Crystal record: ScTiP (P4/nmm)

The starting structure is a calculated one from the Alexandria database (agm005673302).

The geometry is from r2SCAN (our DFT code, 500 eV cutoff) under symmetry constraints. Single-point runs followed with the hybrid HSE06 (our DFT code). Values from PBEsol (our DFT code) and the machine-learned potential PET-OMAD-S follow a separate relaxation.

Computing times, on virtual CPUs of a shared AMD EPYC server
Method | k-points | One run
r2SCAN (our DFT code) | 10×10×6 | 34 s on 1 CPU
r2SCAN (VASP) | 10×10×6 | not given
PBEsol (our DFT code) | 10×10×6 | 25 s on 1 CPU
v2-sregTM (VASP) | 10×10×6 | not given
r2SCAN (our DFT code, second run) | 10×10×6 | 25 s on 1 CPU
HSE06 (our DFT code) | 10×10×6 | 47 s on 6 CPUs
HSEsol (our DFT code) | 10×10×6 | 45 s on 6 CPUs
PET-OMAD-S | n/a | under 1 s on 1 CPU
PBEsol+DMFT (w2dynamics) | 10×10×6 | not given
One run is the wall time to compute the 6-atom cell from scratch, at fixed geometry with those k-points, plus any analysis of its bands, orbitals and charges, which differs between methods. DMFT's k-points and times are for primitive cells, which can have fewer atoms, and one run covers its bands and all the iterations of its loop.

The formation energy's elemental references include orthorhombic P. HSE06 tends to make a metal's bands too wide and its moments too large, so a GGA is often nearer to measurement. The density of states is a broadened average over interpolated bands, and can be 20% or more from the value at the Fermi level itself.

The crystal is tetragonal (P4/nmm). Its primitive cell in extended XYZ format, in Å:
6
Lattice="3.7523 0 0 0 3.7523 0 0 0 7.0803" pbc="T T T"
P 1.876 0 5.261
P 0 1.876 1.819
Sc 1.876 0 2.52
Sc 0 1.876 4.561
Ti 0 0 0
Ti 1.876 1.876 0

Formation energy (eV/atom): r2SCAN gives −1.260, PBEsol gives −1.229, PET-OMAD-S gives −1.227
Volume per atom (Å³): r2SCAN gives 16.62, PBEsol gives 16.13, PET-OMAD-S gives 16.12
Bulk modulus (GPa): PBEsol gives 130, PET-OMAD-S gives 120
Density of states at E_F (states/eV per atom): r2SCAN gives 0.86, HSE06 gives 0.66, PBEsol gives 0.93
Shear modulus (GPa): PBEsol gives 73, PET-OMAD-S gives 63
Debye temperature from elasticity (K): PBEsol gives 545, PET-OMAD-S gives 505
Highest phonon at Γ (cm⁻¹): PBEsol gives 369, PET-OMAD-S gives 355

It has no band gap in r2SCAN, and the states at the Fermi level are mainly Ti d and Sc d. It has none in HSE06 or HSEsol either. Dynamical mean-field theory (PBEsol+DMFT in w2dynamics; U = 3.7 eV and J = 0.57 eV on Ti d; a static U of 2 eV on P p) describes the paramagnet at 600 K. Such results depend on U and J, and some true Mott insulators stay metals. The paramagnet is a Fermi liquid. It has a mass enhancement of 1.1 and no large unscreened d moment.

At 0 K, PBEsol finds no imaginary vibration at the zone centre.